Relaxed structures: In3GaAl3N7

One point defect at a time was put into In3GaAl3N7: N vacancy (site 5 of 7); In vacancy (site 2 of 3); In interstitial. The perfect cell has 42 atoms. Its lattice was held, and the atoms relaxed.

In3GaAl3N7 (R3m), relaxed in vdW-DF3-opt2 (Quantum ESPRESSO):
{"group": "R3m", "cell": {"a": 3.298, "c": 57.299}, "sites": [["Al", "3a", 0, 0, 0.0015], ["Al", "3a", 0, 0, 0.1425], ["Al", "3a", 0, 0, 0.8525], ["Ga", "3a", 0, 0, 0.4317], ["In", "3a", 0, 0, 0.2868], ["In", "3a", 0, 0, 0.5672], ["In", "3a", 0, 0, 0.716], ["N", "3a", 0, 0, 0.1096], ["N", "3a", 0, 0, 0.2494], ["N", "3a", 0, 0, 0.3981], ["N", "3a", 0, 0, 0.529], ["N", "3a", 0, 0, 0.6778], ["N", "3a", 0, 0, 0.8194], ["N", "3a", 0, 0, 0.9689]]}

A neutral N vacancy (site 5 of 7) in In3GaAl3N7 (R3m), 42-atom cell, relaxed in r2SCAN (our DFT code):
41
Lattice="0 -5.688 0 -4.926 -2.844 0 0 1.896 -19.039" pbc="T T T"
Al -3.284 -3.792 -18.954
Al 0 -3.792 -18.955
Al -1.642 -0.948 -18.955
N -3.284 -5.689 -18.384
N -1.641 -2.843 -18.385
N -0.001 0.001 -18.385
In -3.284 -5.691 -16.212
In -1.64 -2.843 -16.212
In -0.002 0.001 -16.212
N -4.918 -4.736 -15.302
N -1.65 -4.736 -15.302
N -3.284 -1.905 -15.3
Ga -1.613 -4.759 -13.41
Ga -3.284 -1.864 -13.407
Ga -0.029 -1.915 -13.41
N -0.001 -3.793 -12.773
N -1.641 -0.949 -12.773
Al -3.284 -3.79 -10.935
Al 0 -3.792 -10.899
Al -1.642 -0.948 -10.899
N -3.284 -5.681 -10.344
N -4.92 -2.847 -10.344
N -1.648 -2.847 -10.344
Al -3.284 -5.679 -8.438
Al -4.919 -2.847 -8.437
Al -1.649 -2.847 -8.437
N -1.639 -4.741 -7.898
N -3.284 -1.892 -7.897
N -0.003 -1.897 -7.898
In -1.641 -4.74 -5.691
In -3.284 -1.895 -5.691
In -0.001 -1.896 -5.691
N -3.284 -3.792 -4.802
N 0 -3.792 -4.8
N -1.642 -0.948 -4.8
In -3.284 -3.793 -2.664
In 0 -3.792 -2.663
In -1.642 -0.948 -2.663
N -3.284 -5.688 -1.766
N -1.642 -2.845 -1.768
N 0 -0.001 -1.768

A neutral N vacancy (site 5 of 7) in In3GaAl3N7 (R3m), 42-atom cell, relaxed in PBEsol (our DFT code):
41
Lattice="0 -5.6872 0 -4.9252 -2.8436 0 0 1.8957 -19.013" pbc="T T T"
Al -3.283 -3.791 -18.926
Al 0 -3.791 -18.928
Al -1.642 -0.948 -18.928
N -3.283 -5.688 -18.36
N -1.641 -2.843 -18.36
N -0.001 0.001 -18.36
In -3.283 -5.691 -16.194
In -1.64 -2.843 -16.194
In -0.001 0.001 -16.194
N -4.917 -4.735 -15.287
N -1.65 -4.735 -15.287
N -3.283 -1.906 -15.283
Ga -1.613 -4.759 -13.394
Ga -3.283 -1.868 -13.389
Ga -0.029 -1.915 -13.394
N -0.001 -3.793 -12.758
N -1.641 -0.949 -12.758
Al -3.283 -3.789 -10.92
Al 0 -3.791 -10.877
Al -1.642 -0.947 -10.877
N -3.283 -5.678 -10.33
N -4.919 -2.846 -10.33
N -1.648 -2.846 -10.33
Al -3.283 -5.677 -8.418
Al -4.918 -2.847 -8.417
Al -1.649 -2.847 -8.417
N -1.638 -4.74 -7.881
N -3.283 -1.89 -7.881
N -0.004 -1.897 -7.881
In -1.641 -4.739 -5.681
In -3.283 -1.894 -5.681
In -0.001 -1.895 -5.681
N -3.283 -3.791 -4.796
N 0 -3.791 -4.794
N -1.642 -0.947 -4.794
In -3.283 -3.792 -2.664
In 0 -3.792 -2.663
In -1.642 -0.948 -2.663
N -3.283 -5.687 -1.77
N -1.642 -2.844 -1.772
N 0 -0.001 -1.772

A neutral N vacancy (site 5 of 7) in In3GaAl3N7 (R3m), 42-atom cell, relaxed in vdW-DF3-opt2 (Quantum ESPRESSO):
41
Lattice="0 -5.7117 0 -4.9465 -2.8558 0 0 1.9039 -19.0997" pbc="T T T"
Al -3.298 -3.807 -19.014
Al 0 -3.808 -19.016
Al -1.649 -0.952 -19.016
N -3.298 -5.713 -18.448
N -1.648 -2.855 -18.448
N -0.001 0.001 -18.448
In -3.298 -5.715 -16.268
In -1.647 -2.854 -16.268
In -0.002 0.002 -16.268
N -4.938 -4.755 -15.358
N -1.658 -4.755 -15.358
N -3.298 -1.914 -15.356
Ga -1.633 -4.771 -13.451
Ga -0.016 -1.915 -13.451
Ga -3.298 -1.887 -13.448
N -0.001 -3.808 -12.81
N -1.648 -0.953 -12.81
Al -3.298 -3.806 -10.969
Al 0 -3.807 -10.926
Al -1.649 -0.952 -10.926
N -3.298 -5.704 -10.375
N -4.94 -2.859 -10.375
N -1.655 -2.859 -10.375
Al -3.298 -5.703 -8.456
Al -4.939 -2.859 -8.456
Al -1.656 -2.859 -8.456
N -1.645 -4.761 -7.919
N -3.298 -1.899 -7.919
N -0.003 -1.905 -7.919
In -1.648 -4.76 -5.705
In -3.298 -1.903 -5.705
In -0.001 -1.904 -5.705
N -3.298 -3.808 -4.819
N 0 -3.807 -4.816
N -1.649 -0.952 -4.816
In -3.298 -3.809 -2.676
In 0 -3.808 -2.675
In -1.649 -0.952 -2.675
N -3.298 -5.712 -1.778
N -1.649 -2.857 -1.78
N 0 -0.001 -1.78

A neutral In vacancy (site 2 of 3) in In3GaAl3N7 (R3m), 42-atom cell, spin-polarized, relaxed in r2SCAN (our DFT code):
41
Lattice="0 -5.688 0 -4.926 -2.844 0 0 1.896 -19.039" pbc="T T T"
Al -3.284 -3.788 -18.947
Al -0.003 -3.794 -18.947
Al -1.639 -0.95 -18.947
N -3.284 -5.688 -18.396
N -1.642 -2.844 -18.387
N 0 0 -18.387
In -3.284 -5.688 -16.213
In -1.642 -2.844 -16.208
In 0 0 -16.208
N -4.925 -4.741 -15.329
N -1.643 -4.741 -15.329
N -3.284 -1.895 -15.329
Ga -1.642 -4.74 -13.416
Ga -3.284 -1.896 -13.417
Ga 0 -1.896 -13.416
N -3.284 -3.792 -12.78
N 0 -3.792 -12.78
N -1.642 -0.948 -12.78
Al -4.923 -6.638 -10.904
Al -3.284 -3.788 -10.904
Al -1.645 -0.95 -10.904
N -3.284 -5.685 -10.322
N -1.639 -2.846 -10.321
N -0.003 -0.002 -10.321
Al -3.284 -5.669 -8.427
Al -1.625 -2.854 -8.427
Al -0.017 -0.01 -8.427
N -3.284 -1.896 -8.041
N -1.642 -4.74 -7.874
N 0 -1.896 -7.874
In -4.925 -4.738 -5.708
In -1.643 -4.738 -5.708
N -3.284 -3.787 -4.777
N 0 -3.791 -4.777
N -1.642 -0.947 -4.777
In -4.912 -6.645 -2.658
In -3.284 -3.777 -2.658
In -1.656 -0.957 -2.658
N -3.284 -5.679 -1.764
N -1.634 -2.849 -1.764
N -0.008 -0.005 -1.764

A neutral In vacancy (site 2 of 3) in In3GaAl3N7 (R3m), 42-atom cell, spin-polarized, relaxed in PBEsol (our DFT code):
41
Lattice="0 -5.6872 0 -4.9252 -2.8436 0 0 1.8957 -19.013" pbc="T T T"
Al -3.283 -3.789 -18.922
Al -0.002 -3.792 -18.922
Al -1.64 -0.949 -18.922
N -3.283 -5.687 -18.365
N -1.642 -2.843 -18.36
N 0 0 -18.36
In -3.283 -5.687 -16.194
In -1.641 -2.844 -16.191
In 0 0 -16.191
N -4.925 -4.74 -15.308
N -1.642 -4.74 -15.308
N -3.283 -1.895 -15.309
Ga -1.642 -4.74 -13.384
Ga -3.283 -1.896 -13.386
Ga 0 -1.896 -13.384
N -3.283 -3.791 -12.766
N 0 -3.792 -12.766
N -1.642 -0.948 -12.766
Al -4.92 -6.638 -10.873
Al -3.283 -3.786 -10.873
Al -1.647 -0.951 -10.873
N -3.283 -5.682 -10.313
N -1.637 -2.847 -10.313
N -0.005 -0.003 -10.313
Al -3.283 -5.686 -8.399
Al -1.641 -2.844 -8.399
Al -0.001 -0.001 -8.399
N -3.283 -1.896 -8.029
N -1.642 -4.739 -7.86
N 0 -1.896 -7.86
In -4.924 -4.739 -5.701
In -1.643 -4.739 -5.701
N -3.283 -3.79 -4.776
N -0.001 -3.791 -4.777
N -1.641 -0.947 -4.777
In -4.915 -6.641 -2.678
In -3.283 -3.78 -2.678
In -1.652 -0.954 -2.678
N -3.283 -5.683 -1.768
N -1.637 -2.846 -1.768
N -0.004 -0.002 -1.768

A neutral In interstitial in In3GaAl3N7 (R3m), 42-atom cell, spin-polarized, relaxed in r2SCAN (our DFT code):
43
Lattice="0 -5.688 0 -4.926 -2.844 0 0 1.896 -19.039" pbc="T T T"
Al -0.17 -3.694 -18.933
Al -3.466 -3.844 -18.778
Al -1.687 -0.764 -18.777
N -1.78 -2.765 -18.399
N -3.424 -5.679 -18.269
N -0.077 0.117 -18.268
In -1.669 -2.83 -16.225
In -3.324 -5.69 -16.133
In -0.018 0.036 -16.131
N -1.678 -4.708 -15.351
N -0.046 -1.882 -15.355
N -3.28 -1.897 -15.33
Ga -4.924 -4.75 -13.46
Ga -1.635 -4.738 -13.455
Ga -3.262 -1.908 -13.445
N -4.907 -6.648 -12.883
N -3.279 -3.804 -12.882
N -1.623 -0.951 -12.876
Al -4.882 -6.662 -11.028
Al -3.251 -3.815 -11.031
Al -1.597 -0.971 -11.024
N -3.229 -5.705 -10.506
N -4.884 -2.868 -10.479
N -1.601 -2.885 -10.508
Al -1.577 -2.917 -8.65
Al -3.19 -5.711 -8.649
Al -4.877 -2.873 -8.606
N -4.877 -4.802 -8.18
N -3.207 -1.909 -8.179
N -1.559 -4.791 -8.05
In -4.629 -5.073 -6.086
In -2.841 -1.99 -6.086
In -1.69 -4.707 -5.739
N -4.605 -6.919 -4.907
N -1.239 -1.076 -4.902
In -4.229 -3.245 -4.101
N -2.37 -4.316 -3.692
In -1.994 -6.423 -2.733
In -0.36 -3.593 -2.732
N -0.165 -5.593 -1.84
In -3.229 -3.823 -1.713
N -3.625 -5.82 -1.54
N -1.697 -2.482 -1.539

A neutral In interstitial in In3GaAl3N7 (R3m), 42-atom cell, spin-polarized, relaxed in PBEsol (our DFT code):
43
Lattice="0 -5.6872 0 -4.9252 -2.8436 0 0 1.8957 -19.013" pbc="T T T"
Al -0.164 -3.697 -18.908
Al -3.458 -3.844 -18.746
Al -1.683 -0.77 -18.746
N -1.777 -2.766 -18.376
N -3.42 -5.684 -18.245
N -0.071 0.117 -18.244
In -1.666 -2.831 -16.206
In -3.32 -5.691 -16.113
In -0.015 0.035 -16.111
N -1.675 -4.709 -15.334
N -3.276 -1.899 -15.312
N -0.043 -1.883 -15.339
Ga -4.922 -4.75 -13.441
Ga -1.633 -4.738 -13.435
Ga -3.259 -1.908 -13.425
N -4.905 -6.647 -12.868
N -3.278 -3.804 -12.867
N -1.622 -0.951 -12.861
Al -4.88 -6.661 -11.006
Al -3.25 -3.815 -11.01
Al -1.596 -0.972 -11.002
N -3.227 -5.704 -10.489
N -4.883 -2.867 -10.461
N -1.6 -2.885 -10.493
Al -3.19 -5.709 -8.627
Al -4.875 -2.872 -8.583
Al -1.577 -2.915 -8.629
N -4.876 -4.8 -8.166
N -3.206 -1.909 -8.165
N -1.561 -4.787 -8.026
In -4.625 -5.052 -6.073
In -2.86 -2.001 -6.073
In -1.682 -4.714 -5.737
N -4.619 -6.899 -4.91
N -1.26 -1.077 -4.909
In -4.242 -3.237 -4.081
N -2.368 -4.319 -3.699
In -1.999 -6.425 -2.74
In -0.361 -3.588 -2.74
N -0.168 -5.591 -1.847
In -3.225 -3.825 -1.708
N -3.628 -5.822 -1.544
N -1.696 -2.478 -1.543
